Computed properties of Ag7Au5In2Sn2 (I-42m)

Ag7Au5In2Sn2 was derived from Ag6InSn (P4/mmm; itself made from Ag3In by substitution) by replacing 41.7% of the Ag by Au in an ordered pattern.

The geometry is from PBEsol (VASP, 450 eV cutoff) under symmetry constraints. Values from the machine-learned potential PET-MAD-S 1.6 follow a separate relaxation.

Computing times, on virtual CPUs of a shared server
Method | k-points | One run
PBEsol (VASP) | 5×5×5 | 3.2 min on 4 CPUs
r2SCAN+D3(BJ) (VASP) | 5×5×5 | 6.8 min on 8 CPUs
PET-MAD-S 1.6 | n/a | 1.2 s on 1 CPU
One run is the wall time to compute the 16-atom cell from scratch, at fixed geometry with those k-points, plus any analysis of its bands, orbitals and charges, which differs between methods.

The density of states is a broadened average over interpolated bands, and can be 20% or more from the value at the Fermi level itself.

The crystal is tetragonal (I-42m). Its primitive cell in fractional coordinates:
a, b, c = 5.905, 5.905, 9.267 Å; α, β, γ = 108.58°, 108.58°, 90°
Ag 0.6237 0.1237 0.7483
Ag 0.1246 0.6246 0.7483
Ag 0 0.5 0
Ag 0.8754 0.8763 0.2517
Ag 0.3763 0.3754 0.2517
Ag 0.2496 0.7496 0.4992
Ag 0.7504 0.2504 0.5008
Au 0.1216 0.1242 0.7458
Au 0.6242 0.6216 0.7458
Au 0.5 0 0
Au 0.3758 0.8758 0.2542
Au 0.8784 0.3784 0.2542
In 0.25 0.25 0.5
In 0.75 0.75 0.5
Sn 0 0 0
Sn 0.5 0.5 0

At 0 K, PET-MAD-S 1.6 finds no imaginary vibration in a supercell of 64 atoms. Its PBEsol energy of mixing from Ag6InSn and Au6InSn in the P4/mmm structure is −35 meV/atom.

Property | Method and value
Formation energy (eV/atom) | PBEsol gives −0.088, PET-MAD-S 1.6 gives −0.044
Volume per atom (Å³) | PBEsol gives 18.03, PET-MAD-S 1.6 gives 18.75
Bulk modulus (GPa) | PET-MAD-S 1.6 gives 84
Density of states within 0.4 eV of E_F (states/eV per atom) | PBEsol gives 0.30

It has no band gap in PBEsol.